Relaxed structures: Co5Pd2

In Co5Pd2, a fraction x of the Pd atoms was replaced by Ag. Every composition used one cell of 14 atoms with 4 of these sites, and the atoms and the lattice relaxed.

Co5Pd2 (C2/m), spin-polarized, relaxed in PBE:
{"group": "C2/m", "cell": {"a": 4.531, "b": 2.612, "c": 14.728, "beta": 95.83}, "sites": [["Co", "2a", 0, 0, 0], ["Co", "4i", 0.1452, 0, 0.4349], ["Co", "4i", 0.2108, 0.5, 0.1333], ["Pd", "4i", 0.0723, 0.5, 0.7163]]}

Co5Ag2 (C2/m), spin-polarized, relaxed in PBE:
{"group": "C2/m", "cell": {"a": 4.573, "b": 2.635, "c": 15.189, "beta": 95.65}, "sites": [["Ag", "4i", 0.0724, 0.5, 0.7176], ["Co", "2a", 0, 0, 0], ["Co", "4i", 0.1464, 0, 0.4384], ["Co", "4i", 0.2087, 0.5, 0.1272]]}
